Relaxed structures: FeAl

Films of FeAl with (110) faces were cut to different thicknesses. Each has the bulk's composition, and bare surfaces. The in-plane lattice was held at the bulk's, and all atoms relaxed.

The (110) surface of FeAl (Pm-3m), 6.1 Å film, spin-polarized, relaxed in PBE (GPAW):
6
Lattice="2.8825 0 0 0 4.0765 0 0 0 17.0764" pbc="T T F"
Al 0 2.038 6.362
Fe 1.441 0 6.53
Al 0 0 8.538
Fe 1.441 2.038 8.538
Fe 1.441 0 10.546
Al 0 2.038 10.714

The (110) surface of FeAl (Pm-3m), 8.2 Å film, spin-polarized, relaxed in PBE (GPAW):
8
Lattice="2.8825 0 0 0 4.0765 0 0 0 19.1145" pbc="T T F"
Al 0 2.038 6.241
Fe 1.441 0 6.63
Fe 1.441 2.038 8.353
Al 0 0 8.68
Al 0 2.038 10.435
Fe 1.441 0 10.762
Fe 1.441 2.038 12.484
Al 0 0 12.873

The (110) surface of FeAl (Pm-3m), 10.2 Å film, spin-polarized, relaxed in PBE (GPAW):
10
Lattice="2.8825 0 0 0 4.0765 0 0 0 21.1527" pbc="T T F"
Al 0 2.038 6.196
Fe 1.441 0 6.602
Fe 1.441 2.038 8.35
Al 0 0 8.637
Fe 1.441 0 10.576
Al 0 2.038 10.576
Al 0 0 12.515
Fe 1.441 2.038 12.803
Fe 1.441 0 14.551
Al 0 2.038 14.956
